Relaxed structures: CsSrBiBr6

Biaxial strain was applied to CsSrBiBr6 in the (11-20) plane. Positive strain is tensile. The atoms and the rest of the lattice relaxed, so that the only stress is the imposed one.

CsSrBiBr6 (P312), -1.6% biaxial strain in the (11-20) plane, relaxed in r2SCAN:
{"group": "C2", "cell": {"a": 7.859, "b": 13.162, "c": 7.757, "beta": 90.85}, "sites": [["Bi", "2b", 0, 0.3321, 0.5], ["Br", "4c", 0.1299, 0.4922, 0.7163], ["Br", "4c", 0.1806, 0.189, 0.7167], ["Br", "4c", 0.2082, 0.8179, 0.7196], ["Cs", "2a", 0, 0.9998, 0], ["Sr", "2b", 0, 0.6698, 0.5]]}

CsSrBiBr6 (P312), -1.6% biaxial strain in the (11-20) plane, relaxed in PBEsol:
{"group": "C2", "cell": {"a": 7.781, "b": 13.031, "c": 7.64, "beta": 90.78}, "sites": [["Bi", "2b", 0, 0.3321, 0.5], ["Br", "4c", 0.1293, 0.4929, 0.7186], ["Br", "4c", 0.1818, 0.1893, 0.7194], ["Br", "4c", 0.2078, 0.8169, 0.7226], ["Cs", "2a", 0, 0.9998, 0], ["Sr", "2b", 0, 0.6699, 0.5]]}

CsSrBiBr6 (P312), -0.8% biaxial strain in the (11-20) plane, relaxed in r2SCAN:
{"group": "C2", "cell": {"a": 7.791, "b": 13.269, "c": 7.821, "beta": 90.42}, "sites": [["Bi", "2b", 0, 0.3327, 0.5], ["Br", "4c", 0.129, 0.4918, 0.7151], ["Br", "4c", 0.1767, 0.1895, 0.7151], ["Br", "4c", 0.2033, 0.8183, 0.7165], ["Cs", "2a", 0, 0.9999, 0], ["Sr", "2b", 0, 0.6682, 0.5]]}

CsSrBiBr6 (P312), -0.8% biaxial strain in the (11-20) plane, relaxed in PBEsol:
{"group": "C2", "cell": {"a": 7.714, "b": 13.137, "c": 7.703, "beta": 90.37}, "sites": [["Bi", "2b", 0, 0.3328, 0.5], ["Br", "4c", 0.1279, 0.4925, 0.7179], ["Br", "4c", 0.1778, 0.1896, 0.7175], ["Br", "4c", 0.2026, 0.8175, 0.719], ["Cs", "2a", 0, 0.9999, 0], ["Sr", "2b", 0, 0.6682, 0.5]]}

CsSrBiBr6 (P312), +0.8% biaxial strain in the (11-20) plane, relaxed in r2SCAN:
{"group": "C2", "cell": {"a": 7.651, "b": 13.483, "c": 7.947, "beta": 90.45}, "sites": [["Bi", "2b", 0, 0.6661, 0.5], ["Br", "4c", 0.1277, 0.5088, 0.2876], ["Br", "4c", 0.169, 0.8096, 0.2878], ["Br", "4c", 0.1932, 0.1812, 0.2893], ["Cs", "2a", 0, 0, 0], ["Sr", "2b", 0, 0.3349, 0.5]]}

CsSrBiBr6 (P312), +0.8% biaxial strain in the (11-20) plane, relaxed in PBEsol:
{"group": "C2", "cell": {"a": 7.58, "b": 13.349, "c": 7.827, "beta": 90.34}, "sites": [["Bi", "2b", 0, 0.6661, 0.5], ["Br", "4c", 0.1276, 0.5082, 0.2856], ["Br", "4c", 0.171, 0.8094, 0.2852], ["Br", "4c", 0.1935, 0.182, 0.2865], ["Cs", "2a", 0, 0, 0], ["Sr", "2b", 0, 0.3347, 0.5]]}

CsSrBiBr6 (P312), +1.6% biaxial strain in the (11-20) plane, relaxed in r2SCAN:
{"group": "C2", "cell": {"a": 7.582, "b": 13.59, "c": 8.01, "beta": 90.9}, "sites": [["Bi", "2b", 0, 0.6655, 0.5], ["Br", "4c", 0.1265, 0.5091, 0.2888], ["Br", "4c", 0.1651, 0.8091, 0.2892], ["Br", "4c", 0.1881, 0.1809, 0.2922], ["Cs", "2a", 0, 0, 0], ["Sr", "2b", 0, 0.3363, 0.5]]}

CsSrBiBr6 (P312), +1.6% biaxial strain in the (11-20) plane, relaxed in PBEsol:
{"group": "C2", "cell": {"a": 7.506, "b": 13.455, "c": 7.889, "beta": 90.8}, "sites": [["Bi", "2b", 0, 0.6655, 0.5], ["Br", "4c", 0.1262, 0.5086, 0.2865], ["Br", "4c", 0.1669, 0.809, 0.2866], ["Br", "4c", 0.1877, 0.1815, 0.2898], ["Cs", "2a", 0, 0.0001, 0], ["Sr", "2b", 0, 0.3363, 0.5]]}

CsSrBiBr6 (P312), +1.6% biaxial strain in the (11-20) plane, other dimensions held, relaxed in r2SCAN:
{"group": "C2", "cell": {"a": 7.723, "b": 13.59, "c": 8.01, "beta": 90.0}, "sites": [["Bi", "2b", 0, 0.3337, 0.5], ["Br", "4c", 0.1283, 0.491, 0.7092], ["Br", "4c", 0.1706, 0.1906, 0.7091], ["Br", "4c", 0.1958, 0.8189, 0.7077], ["Cs", "2a", 0, 0.9999, 0], ["Sr", "2b", 0, 0.6655, 0.5]]}

CsSrBiBr6 (P312), +1.6% biaxial strain in the (11-20) plane, other dimensions held, relaxed in PBEsol:
{"group": "C2", "cell": {"a": 7.646, "b": 13.455, "c": 7.889, "beta": 90.0}, "sites": [["Bi", "2b", 0, 0.3337, 0.5], ["Br", "4c", 0.1277, 0.4916, 0.7114], ["Br", "4c", 0.1719, 0.1906, 0.7115], ["Br", "4c", 0.1952, 0.8182, 0.7101], ["Cs", "2a", 0, 0.9999, 0], ["Sr", "2b", 0, 0.6655, 0.5]]}
